Crystal record: Mn3CuP2O9 (P-1)

The starting structure is that of CuZn3P2O9 (C2/m), with Zn replaced by Mn.

Method
VASP relaxed the atoms and the lattice in PBE+U, with PBE PAW potentials (O, P, Mn_pv, Cu), a 520 eV cutoff, Gaussian smearing of 0.05 eV, U = 3.9 eV on Mn d and 4×4×3 k-points along the computed cell's own vectors. r2SCAN was run once at that geometry, with no U, from the same starting spins. The spins are collinear and spin–orbit coupling is left out, so no moment has an orbital part. An atom's moment is the part within a sphere round it, so the atoms' moments needn't add up to the cell's. In a test, such moments on V to Ni lay typically 0.2 to 0.4 μB from measured ordered moments. In a test, a search of spin orders like the one below ended with antiparallel spins for three in four known antiferromagnets, and with parallel ones for seven in eight ferromagnets.

Computing times, on virtual CPUs of a shared server
Method | k-points | Work | Runs | Total CPU time
PBE+U (VASP) | 4×4×3 | 1 cell of 30 atoms, relaxed | 32 | 37 h
r2SCAN (VASP) | 4×4×3 | 1 cell of 30 atoms, fixed geometry | 1 | 2.9 h
A total includes any relaxation, mostly from another method's geometry, and further runs for band edges, spin states, other properties or references, whose cells and meshes can differ.

A machine-learned potential finds that the relaxed structure, once disturbed, distorts and gains about 14 meV per atom or more. In a metal, r2SCAN tends to overstate moments. The PBE+U formation energy is against the pure elements, each relaxed by the same method but with no U on Mn. It includes the fitted corrections of Wang et al. (2021) that the Materials Project uses: −0.687 eV for each O and −1.668 eV for each Mn. In a test on known compounds, such values lay typically 0.05 eV per atom from measured enthalpies, and over 0.18 in one case of ten. It doesn't show whether the crystal is stable against other compounds.

Results
Property | Method and value
Net spin moment of the 30-atom cell | PBE+U gives 0.03 μB, r2SCAN gives 0.02 μB
Formation energy | PBE+U gives −2.258 eV/atom
Volume | PBE+U gives 12.21 Å³ per atom

In PBE+U the state given has antiparallel spins that cancel, and no gap or one of under 0.1 eV. Its spins started with sizes of 5 μB on Mn and 1 μB on Cu. The crystal was first relaxed from a start with parallel spins, and two other patterns of signs were then tried at that geometry. The lower lay 21 meV per atom of Cu or Mn below the first state, so it was relaxed in its turn and is the one given. The first had parallel spins, with a net moment of 30.83 μB for this cell. An order that wasn't tried may lie lower. The relaxation kept the symmetry of the atoms and their starting spins. Any distortions of under 0.02 Å were then averaged out. The crystal started in the space group C2/m and ended in P-1. That change may belong to this one state at 0 K, and need not be seen in a sample.

Structure
The crystal is triclinic (P-1). Its 30-atom cell in POSCAR format:
Mn3CuP2O9
1.0
4.9727 -3.9113 -0.2242
5.2523 4.2549 0.0908
-5.1872 0.164 8.8627
O P Mn Cu
18 4 6 2
Direct
0.1466 0.8052 0.9877
0.8534 0.1948 0.0123
0.8064 0.7144 0.6723
0.1936 0.2856 0.3277
0.7469 0.4407 0.4154
0.4481 0.7532 0.4261
0.2531 0.5593 0.5846
0.5519 0.2468 0.5739
0.8582 0.824 0.4784
0.1418 0.176 0.5216
0.6269 0.6216 0.1698
0.3731 0.3784 0.8302
0.0074 0.7606 0.2314
0.6309 0.0063 0.1785
0.9926 0.2394 0.7686
0.3691 0.9937 0.8215
0.6931 0.6851 0.9641
0.3069 0.3149 0.0359
0.7155 0.6882 0.4999
0.2845 0.3118 0.5001
0.7366 0.773 0.139
0.2634 0.227 0.861
0.2807 0.6589 0.1543
0.7698 0.3015 0.1987
0.7193 0.3411 0.8457
0.2302 0.6985 0.8013
0.2298 0.1112 0.1215
0.7702 0.8888 0.8785
0.1581 0.7542 0.4549
0.8419 0.2458 0.5451

Spin moments in μB, in the same order of atoms:
PBE+U: 0.02 −0.01 0.00 0.00 −0.05 0.06 0.05 −0.06 0.07 −0.07 0.03 −0.02 0.05 0.00 −0.05 0.00 0.00 0.00 0.01 −0.01 0.01 −0.01 4.59 4.61 −4.59 −4.61 −4.58 4.58 0.58 −0.58
r2SCAN: 0.01 −0.01 0.01 −0.01 −0.04 0.06 0.04 −0.06 0.06 −0.06 0.05 −0.05 0.05 0.01 −0.05 −0.01 0.00 0.00 0.01 −0.01 0.01 −0.01 4.48 4.53 −4.48 −4.52 −4.47 4.48 0.63 −0.63